Crystal record: HfNbInAl (P4mm)

This crystal was built from HfTiInAl (P4mm) by replacing Ti by Nb.

We optimised the atoms and lattice with plane-wave r2SCAN in our DFT code, keeping the symmetry. For comparison we relaxed it with the hybrid HSE06 (our DFT code).

Computing times, on virtual CPUs of a shared AMD EPYC server
Method | k-points | One run
r2SCAN (our DFT code) | 12×12×4 | 56 s on 1 CPU
TM (VASP) | 12×12×4 | not given
MS2 (GPAW) | 12×12×4 | not given
HSE06 (our DFT code) | 10×10×3 | 58 s on 2 CPUs
HSEsol (our DFT code) | 10×10×3 | 61 s on 2 CPUs
PBEsol+DMFT (w2dynamics) | 18×18×6 | not given
One run is the wall time to compute the 4-atom cell from scratch, at fixed geometry with those k-points, plus any analysis of its bands, orbitals and charges, which differs between methods. DMFT's k-points and times are for primitive cells, which can have fewer atoms, and one run covers its bands and all the iterations of its loop.

The plasma energy is the unscreened one, from the bands' slopes on the Fermi surface, which was sampled on a fine grid of its own, and not on the k-mesh. It is not the plasmon's energy, which is shifted by transitions between bands. Among metals that have been measured, Drude fits to optical data mostly come within 10% of such values for simple and noble metals. They are up to about 40% lower for transition metals and their compounds, and lower still for strongly correlated ones. The mean over directions is a root mean square. Spin-orbit coupling can matter with Hf: in tests on metals with 5d elements, it lowered the plasma energy by 5% typically and 17% at most. The resistivity is only the part that phonons cause in a perfect, ordered crystal, by the Boltzmann equation with harmonic phonons and no thermal expansion. In tests, half of 74 compounds measured 1.1 to 2 times r2SCAN's value, or 1.2 to 2.1 times PBEsol's, in part from their defects. A quarter measured more, carbides often several times as much, and a few about a third less than was computed. Spin-orbit coupling is left out, and can matter with Hf: in tests with Ta, W, Re, Ir and Pt, leaving it out put the resistivity 4 to 36% low. The mean over directions is the inverse of the mean conductivity, and is near a polycrystal's value. HSE06 tends to make a metal's bands too wide and its moments too large, so a GGA is often nearer to measurement.

data_HfNbInAl
_symmetry_space_group_name_H-M 'P4mm'
_symmetry_Int_Tables_number 99
_cell_length_a 2.985
_cell_length_b 2.985
_cell_length_c 8.513
_cell_angle_alpha 90
_cell_angle_beta 90
_cell_angle_gamma 90
loop_
_atom_site_label
_atom_site_fract_x
_atom_site_fract_y
_atom_site_fract_z
Al1 0.5 0.5 0.2346
Nb1 0 0 0.458
In1 0.5 0.5 0.7216
Hf1 0 0 0.9994

Property | r2SCAN | HSE06
Formation energy (eV/atom) | −0.266 | −0.262
Volume per atom (Å³) | 18.97 | 18.92
Resistivity from phonons at 300 K (mean over directions), in μΩ cm | 18.9 | n/a
Drude plasma energy (mean over directions), in eV | 4.05 | n/a

It has no band gap in r2SCAN, and the states at the Fermi level are mainly Nb d and Hf d. It has none in HSE06 or HSEsol either. Dynamical mean-field theory (PBEsol+DMFT in w2dynamics; U = 3 eV and J = 0.48 eV on Nb d) describes the paramagnet at 600 K. Such results depend on U and J. The paramagnet is a Fermi liquid. It has a mass enhancement of 1.0 and no large unscreened d moment.

At 0 K, r2SCAN finds no imaginary vibration in a supercell of 128 atoms.